Relaxed structures: Hf3Ni3Ge2Si

Biaxial strain was applied to Hf3Ni3Ge2Si in the (10-10) plane. Positive strain is tensile. Indices refer to the conventional cell of the ordered crystal (P-62m). The atoms and the rest of the lattice relaxed, so that the only stress is the imposed one.

Hf3Ni3Ge2Si (P-62m), +1.2% biaxial strain in the (10-10) plane, relaxed in r2SCAN (VASP):
{"group": "Amm2", "cell": {"a": 3.821, "b": 10.941, "c": 6.471}, "sites": [["Ge", "4e", 0.5, 0.1675, 0.5006], ["Hf", "2a", 0, 0, 0.5832], ["Hf", "4d", 0, 0.2078, 0.2111], ["Ni", "2b", 0.5, 0, 0.2401], ["Ni", "4e", 0.5, 0.1199, 0.8793], ["Si", "2a", 0, 0, 0.9946]]}

Hf3Ni3Ge2Si (P-62m), +1.2% biaxial strain in the (10-10) plane, relaxed in PBEsol (VASP):
{"group": "Amm2", "cell": {"a": 3.808, "b": 10.89, "c": 6.439}, "sites": [["Ge", "4e", 0.5, 0.1675, 0.5007], ["Hf", "2a", 0, 0, 0.5827], ["Hf", "4d", 0, 0.208, 0.2113], ["Ni", "2b", 0.5, 0, 0.2396], ["Ni", "4e", 0.5, 0.1197, 0.8794], ["Si", "2a", 0, 0, 0.9949]]}

Hf3Ni3Ge2Si (P-62m), +2.4% biaxial strain in the (10-10) plane, relaxed in r2SCAN (VASP):
{"group": "Amm2", "cell": {"a": 3.867, "b": 10.815, "c": 6.547}, "sites": [["Ge", "4e", 0.5, 0.1683, 0.5013], ["Hf", "2a", 0, 0, 0.5825], ["Hf", "4d", 0, 0.2074, 0.214], ["Ni", "2b", 0.5, 0, 0.2398], ["Ni", "4e", 0.5, 0.1196, 0.879], ["Si", "2a", 0, 0, 0.9891]]}

Hf3Ni3Ge2Si (P-62m), +2.4% biaxial strain in the (10-10) plane, relaxed in PBEsol (VASP):
{"group": "Amm2", "cell": {"a": 3.853, "b": 10.761, "c": 6.516}, "sites": [["Ge", "4e", 0.5, 0.1682, 0.5016], ["Hf", "2a", 0, 0, 0.582], ["Hf", "4d", 0, 0.2077, 0.2143], ["Ni", "2b", 0.5, 0, 0.239], ["Ni", "4e", 0.5, 0.1194, 0.8789], ["Si", "2a", 0, 0, 0.9894]]}

Hf3Ni3Ge2Si (P-62m), +3.6% biaxial strain in the (10-10) plane, relaxed in r2SCAN (VASP):
{"group": "Amm2", "cell": {"a": 3.912, "b": 10.7, "c": 6.624}, "sites": [["Ge", "4e", 0.5, 0.169, 0.502], ["Hf", "2a", 0, 0, 0.582], ["Hf", "4d", 0, 0.2069, 0.2167], ["Ni", "2b", 0.5, 0, 0.2393], ["Ni", "4e", 0.5, 0.1194, 0.8787], ["Si", "2a", 0, 0, 0.9839]]}

Hf3Ni3Ge2Si (P-62m), +3.6% biaxial strain in the (10-10) plane, relaxed in PBEsol (VASP):
{"group": "Amm2", "cell": {"a": 3.898, "b": 10.645, "c": 6.592}, "sites": [["Ge", "4e", 0.5, 0.1688, 0.5024], ["Hf", "2a", 0, 0, 0.5815], ["Hf", "4d", 0, 0.2071, 0.2171], ["Ni", "2b", 0.5, 0, 0.2383], ["Ni", "4e", 0.5, 0.1193, 0.8784], ["Si", "2a", 0, 0, 0.9843]]}

Hf3Ni3Ge2Si (P-62m), +3.6% biaxial strain in the (10-10) plane, other dimensions held, relaxed in r2SCAN (VASP):
{"group": "Amm2", "cell": {"a": 3.912, "b": 11.075, "c": 6.624}, "sites": [["Ge", "4e", 0.5, 0.168, 0.5008], ["Hf", "2a", 0, 0, 0.5836], ["Hf", "4d", 0, 0.2072, 0.212], ["Ni", "2b", 0.5, 0, 0.2411], ["Ni", "4e", 0.5, 0.1199, 0.879], ["Si", "2a", 0, 0, 0.9918]]}

Hf3Ni3Ge2Si (P-62m), +3.6% biaxial strain in the (10-10) plane, other dimensions held, relaxed in PBEsol (VASP):
{"group": "Amm2", "cell": {"a": 3.898, "b": 11.021, "c": 6.592}, "sites": [["Ge", "4e", 0.5, 0.1679, 0.5009], ["Hf", "2a", 0, 0, 0.583], ["Hf", "4d", 0, 0.2076, 0.2124], ["Ni", "2b", 0.5, 0, 0.2402], ["Ni", "4e", 0.5, 0.1197, 0.8791], ["Si", "2a", 0, 0, 0.9921]]}
